Relaxed structures: BaO

Biaxial strain was applied to BaO in the (10-10) plane. Positive strain is tensile. The atoms and the rest of the lattice relaxed, so that the only stress is the imposed one.

BaO (P63/mmc), relaxed in vdW-DF2 (VASP):
{"group": "P6_3/mmc", "cell": {"a": 3.886, "c": 6.778}, "sites": [["Ba", "2c", "1/3", "2/3", 0.25], ["O", "2a", 0, 0, 0]]}

BaO (P63/mmc), relaxed in AM05 (SIESTA):
{"group": "P6_3/mmc", "cell": {"a": 3.772, "c": 6.566}, "sites": [["Ba", "2c", "1/3", "2/3", 0.25], ["O", "2a", 0, 0, 0]]}

BaO (P63/mmc), -2% biaxial strain in the (10-10) plane, relaxed in r2SCAN (VASP):
{"group": "Cmcm", "cell": {"a": 3.71, "b": 6.677, "c": 6.483}, "sites": [["Ba", "4c", 0, 0.3335, 0.75], ["O", "4a", 0, 0, 0]]}

BaO (P63/mmc), -2% biaxial strain in the (10-10) plane, relaxed in PBEsol (VASP):
{"group": "Cmcm", "cell": {"a": 3.671, "b": 6.611, "c": 6.407}, "sites": [["Ba", "4c", 0, 0.3334, 0.75], ["O", "4a", 0, 0, 0]]}

BaO (P63/mmc), -2% biaxial strain in the (10-10) plane, relaxed in vdW-DF2 (VASP):
{"group": "Cmcm", "cell": {"a": 3.808, "b": 6.842, "c": 6.643}, "sites": [["Ba", "4c", 0, 0.3341, 0.75], ["O", "4a", 0, 0, 0]]}

BaO (P63/mmc), -2% biaxial strain in the (10-10) plane, relaxed in AM05 (SIESTA):
{"group": "Cmcm", "cell": {"a": 3.696, "b": 6.649, "c": 6.435}, "sites": [["Ba", "4c", 0, 0.3335, 0.75], ["O", "4a", 0, 0, 0]]}

BaO (P63/mmc), -1% biaxial strain in the (10-10) plane, relaxed in r2SCAN (VASP):
{"group": "Cmcm", "cell": {"a": 3.748, "b": 6.615, "c": 6.549}, "sites": [["Ba", "4c", 0, 0.3335, 0.75], ["O", "4a", 0, 0, 0]]}

BaO (P63/mmc), -1% biaxial strain in the (10-10) plane, relaxed in PBEsol (VASP):
{"group": "Cmcm", "cell": {"a": 3.708, "b": 6.548, "c": 6.473}, "sites": [["Ba", "4c", 0, 0.3334, 0.75], ["O", "4a", 0, 0, 0]]}

BaO (P63/mmc), -1% biaxial strain in the (10-10) plane, relaxed in vdW-DF2 (VASP):
{"group": "Cmcm", "cell": {"a": 3.847, "b": 6.785, "c": 6.71}, "sites": [["Ba", "4c", 0, 0.3337, 0.75], ["O", "4a", 0, 0, 0]]}

BaO (P63/mmc), -1% biaxial strain in the (10-10) plane, relaxed in AM05 (SIESTA):
{"group": "Cmcm", "cell": {"a": 3.734, "b": 6.59, "c": 6.5}, "sites": [["Ba", "4c", 0, 0.3335, 0.75], ["O", "4a", 0, 0, 0]]}

BaO (P63/mmc), +1% biaxial strain in the (10-10) plane, relaxed in r2SCAN (VASP):
{"group": "Cmcm", "cell": {"a": 3.823, "b": 6.499, "c": 6.681}, "sites": [["Ba", "4c", 0, 0.3331, 0.75], ["O", "4a", 0, 0, 0]]}

BaO (P63/mmc), +1% biaxial strain in the (10-10) plane, relaxed in PBEsol (VASP):
{"group": "Cmcm", "cell": {"a": 3.783, "b": 6.43, "c": 6.603}, "sites": [["Ba", "4c", 0, 0.3331, 0.75], ["O", "4a", 0, 0, 0]]}

BaO (P63/mmc), +1% biaxial strain in the (10-10) plane, relaxed in vdW-DF2 (VASP):
{"group": "Cmcm", "cell": {"a": 3.925, "b": 6.678, "c": 6.846}, "sites": [["Ba", "4c", 0, 0.3327, 0.75], ["O", "4a", 0, 0, 0]]}

BaO (P63/mmc), +1% biaxial strain in the (10-10) plane, relaxed in AM05 (SIESTA):
{"group": "Cmcm", "cell": {"a": 3.809, "b": 6.478, "c": 6.632}, "sites": [["Ba", "4c", 0, 0.3331, 0.75], ["O", "4a", 0, 0, 0]]}

BaO (P63/mmc), +2% biaxial strain in the (10-10) plane, relaxed in r2SCAN (VASP):
{"group": "Cmcm", "cell": {"a": 3.861, "b": 6.445, "c": 6.748}, "sites": [["Ba", "4c", 0, 0.3326, 0.75], ["O", "4a", 0, 0, 0]]}

BaO (P63/mmc), +2% biaxial strain in the (10-10) plane, relaxed in PBEsol (VASP):
{"group": "Cmcm", "cell": {"a": 3.821, "b": 6.374, "c": 6.669}, "sites": [["Ba", "4c", 0, 0.3327, 0.75], ["O", "4a", 0, 0, 0]]}

BaO (P63/mmc), +2% biaxial strain in the (10-10) plane, relaxed in vdW-DF2 (VASP):
{"group": "Cmcm", "cell": {"a": 3.964, "b": 6.628, "c": 6.914}, "sites": [["Ba", "4c", 0, 0.332, 0.75], ["O", "4a", 0, 0, 0]]}

BaO (P63/mmc), +2% biaxial strain in the (10-10) plane, relaxed in AM05 (SIESTA):
{"group": "Cmcm", "cell": {"a": 3.847, "b": 6.425, "c": 6.697}, "sites": [["Ba", "4c", 0, 0.3326, 0.75], ["O", "4a", 0, 0, 0]]}

BaO (P63/mmc), +2% biaxial strain in the (10-10) plane, other dimensions held, relaxed in r2SCAN (VASP):
{"group": "Cmcm", "cell": {"a": 3.861, "b": 6.557, "c": 6.748}, "sites": [["Ba", "4c", 0, 0.3324, 0.75], ["O", "4a", 0, 0, 0]]}

BaO (P63/mmc), +2% biaxial strain in the (10-10) plane, other dimensions held, relaxed in PBEsol (VASP):
{"group": "Cmcm", "cell": {"a": 3.821, "b": 6.488, "c": 6.669}, "sites": [["Ba", "4c", 0, 0.3325, 0.75], ["O", "4a", 0, 0, 0]]}

BaO (P63/mmc), +2% biaxial strain in the (10-10) plane, other dimensions held, relaxed in vdW-DF2 (VASP):
{"group": "Cmcm", "cell": {"a": 3.964, "b": 6.731, "c": 6.914}, "sites": [["Ba", "4c", 0, 0.3322, 0.75], ["O", "4a", 0, 0, 0]]}

BaO (P63/mmc), +2% biaxial strain in the (10-10) plane, other dimensions held, relaxed in AM05 (SIESTA):
{"group": "Cmcm", "cell": {"a": 3.847, "b": 6.533, "c": 6.697}, "sites": [["Ba", "4c", 0, 0.3325, 0.75], ["O", "4a", 0, 0, 0]]}
